Relaxed structures: Ba3Sn2

A uniaxial stress strained Ba3Sn2 along [001]. Positive strain is tensile. The atoms and the rest of the lattice relaxed, so that the only stress is the imposed one.

Ba3Sn2 (P43212), relaxed in PBEsol (VASP):
{"group": "P4_32_12", "cell": {"a": 6.54, "c": 17.769}, "sites": [["Ba", "4a", 0.1756, 0.8244, 0.75], ["Ba", "8b", 0.0843, 0.6605, 0.3649], ["Sn", "8b", 0.0879, 0.8269, 0.9525]]}

Ba3Sn2 (P43212), -1% uniaxial strain along [001], relaxed in PBEsol (VASP):
{"group": "P4_32_12", "cell": {"a": 6.56, "c": 17.591}, "sites": [["Ba", "4a", 0.1764, 0.8236, 0.75], ["Ba", "8b", 0.0846, 0.6606, 0.3646], ["Sn", "8b", 0.0876, 0.827, 0.9523]]}

Ba3Sn2 (P43212), -0.5% uniaxial strain along [001], relaxed in PBEsol (VASP):
{"group": "P4_32_12", "cell": {"a": 6.549, "c": 17.68}, "sites": [["Ba", "4a", 0.1759, 0.8241, 0.75], ["Ba", "8b", 0.0844, 0.6605, 0.3647], ["Sn", "8b", 0.0877, 0.827, 0.9524]]}

Ba3Sn2 (P43212), +0.5% uniaxial strain along [001], relaxed in r2SCAN (VASP):
{"group": "P4_32_12", "cell": {"a": 6.657, "c": 18.154}, "sites": [["Ba", "4a", 0.1771, 0.8229, 0.75], ["Ba", "8b", 0.0837, 0.6594, 0.3642], ["Sn", "8b", 0.0858, 0.827, 0.9529]]}

Ba3Sn2 (P43212), +0.5% uniaxial strain along [001], relaxed in PBEsol (VASP):
{"group": "P4_32_12", "cell": {"a": 6.531, "c": 17.857}, "sites": [["Ba", "4a", 0.1752, 0.8248, 0.75], ["Ba", "8b", 0.0841, 0.6602, 0.365], ["Sn", "8b", 0.088, 0.8269, 0.9526]]}

Ba3Sn2 (P43212), +1% uniaxial strain along [001], relaxed in r2SCAN (VASP):
{"group": "P4_32_12", "cell": {"a": 6.648, "c": 18.244}, "sites": [["Ba", "4a", 0.177, 0.823, 0.75], ["Ba", "8b", 0.0835, 0.6594, 0.3643], ["Sn", "8b", 0.0858, 0.8268, 0.9531]]}

Ba3Sn2 (P43212), +1% uniaxial strain along [001], relaxed in PBEsol (VASP):
{"group": "P4_32_12", "cell": {"a": 6.522, "c": 17.946}, "sites": [["Ba", "4a", 0.1749, 0.8251, 0.75], ["Ba", "8b", 0.0839, 0.6601, 0.3652], ["Sn", "8b", 0.088, 0.8268, 0.9528]]}

Ba3Sn2 (P43212), +1% uniaxial strain along [001], other dimensions held, relaxed in r2SCAN (VASP):
{"group": "P4_32_12", "cell": {"a": 6.666, "c": 18.244}, "sites": [["Ba", "4a", 0.1773, 0.8227, 0.75], ["Ba", "8b", 0.0838, 0.659, 0.3641], ["Sn", "8b", 0.0859, 0.8271, 0.953]]}

Ba3Sn2 (P43212), +1% uniaxial strain along [001], other dimensions held, relaxed in PBEsol (VASP):
{"group": "P4_32_12", "cell": {"a": 6.54, "c": 17.946}, "sites": [["Ba", "4a", 0.1752, 0.8248, 0.75], ["Ba", "8b", 0.084, 0.6601, 0.365], ["Sn", "8b", 0.0879, 0.827, 0.9527]]}
